Tetragonal LaScAl2O6 from first principles

LaScAl2O6 was modelled from LaYAl2O6 (P4/mmm; itself made from LaAlO3 by substitution) by replacing Y by Sc.

Method
We optimised the atoms and lattice with plane-wave PBE in VASP, keeping the symmetry. We then ran r2SCAN (VASP) on the result. For comparison we relaxed it with the machine-learned potential MACE-MPA-0.

Computing times, on virtual CPUs of a shared server
Method | k-points | One run
PBE (VASP) | 7×7×4 | 92 s on 1 CPU
r2SCAN (VASP) | 7×7×4 | 5.3 min on 1 CPU
MACE-MPA-0 | n/a | under 1 s on 1 CPU
One run is the wall time to compute the 10-atom cell from scratch, at fixed geometry with those k-points, plus any analysis of its bands, orbitals and charges, which differs between methods.

A machine-learned potential finds that this structure, once disturbed, distorts and gains at least 148 meV per atom.

Structure
The crystal is tetragonal (P4/mmm). Its primitive cell in POSCAR format:
LaScAl2O6
1.0
3.7321 0 0
0 3.7321 0
0 0 7.4543
O Al Sc La
6 2 1 1
Direct
0 0.5 0.7612
0 0 0
0.5 0 0.7612
0 0.5 0.2388
0 0 0.5
0.5 0 0.2388
0 0 0.7586
0 0 0.2414
0.5 0.5 0
0.5 0.5 0.5

Al has 6 O at 1.80 to 1.93 Å.

Properties
Property | Method and value
Band gap (eV) | PBE gives 1.95, r2SCAN gives 2.31
Formation energy (eV/atom) | PBE gives −3.078, MACE-MPA-0 gives −3.226
Volume per atom (Å³) | PBE gives 10.38, MACE-MPA-0 gives 10.37
Bulk modulus (GPa) | MACE-MPA-0 gives 199
Harmonic-mean electron mass (m_e) | PBE gives 0.813

In PBE the gap is indirect; the valence edge is mainly O p; the conduction edge is mainly Sc d.

Stability
At 0 K, MACE-MPA-0 finds it unstable, with imaginary vibration at the zone centre (down to 258i cm⁻¹).